Crystal record: Sc2Pd2LiAu (Amm2)

This crystal was derived from ScPdAg (I4mm) by replacing 50% of the Ag by Au in an ordered pattern, then replacing Ag by Li.

We optimised the atoms and lattice with plane-wave r2SCAN, keeping the symmetry. For comparison we relaxed it with the hybrid HSE06, PBEsol and the machine-learned potential PET-MAD-S 1.6.

Computing times, on virtual CPUs of a shared AMD EPYC server
Method | k-points | One run
r2SCAN | 8×9×9 | 2.1 min on 1 CPU
PBEsol | 8×9×9 | 78 s on 1 CPU
r2SCAN+SOC | 8×9×9 | 2.5 min on 2 CPUs
HSE06 | 7×7×7 | 93 s on 4 CPUs
HSE12s | 7×7×7 | 1.9 min on 4 CPUs
PET-MAD-S 1.6 | n/a | under 1 s on 1 CPU
One run is the wall time to compute the 6-atom cell from scratch, at fixed geometry with those k-points, plus any analysis of its bands, orbitals and charges, which differs between methods.

HSE06 tends to make a metal's bands too wide and its moments too large, so a GGA is often nearer to measurement. The density of states is a broadened average over interpolated bands, and can be 20% or more from the value at the Fermi level itself.

The crystal is orthorhombic (Amm2). Its primitive cell in POSCAR format:
Sc2Pd2LiAu
1.0
-3.3871 3.3871 0
1.6971 1.6971 -4.4969
-1.6971 -1.6971 -4.4969
Sc Pd Li Au
2 2 1 1
Direct
0 0.0071 0.0071
0.5 0.4928 0.4928
0 0.6625 0.6625
0.5 0.1446 0.1446
0.5 0.8041 0.8041
0 0.3337 0.3337

Formation energy (eV/atom): r2SCAN gives −0.742, HSE06 gives −0.818, PBEsol gives −0.711, PET-MAD-S 1.6 gives −0.752
Volume per atom (Å³): r2SCAN gives 17.23, HSE06 gives 17.34, PBEsol gives 16.79, PET-MAD-S 1.6 gives 17.20
Bulk modulus (GPa): PBEsol gives 106, PET-MAD-S 1.6 gives 92
Density of states at E_F (states/eV per atom): r2SCAN gives 0.62, HSE06 gives 0.53, PBEsol gives 0.66
Shear modulus (GPa): PBEsol gives 33, PET-MAD-S 1.6 gives 39
Debye temperature from elasticity (K): PBEsol gives 261, PET-MAD-S 1.6 gives 283
Highest phonon at Γ (cm⁻¹): r2SCAN gives 414, PBEsol gives 420, PET-MAD-S 1.6 gives 418

It has no band gap in r2SCAN. It has none in HSE06 or HSE12s either.

At 0 K, r2SCAN finds no imaginary vibration at the zone centre.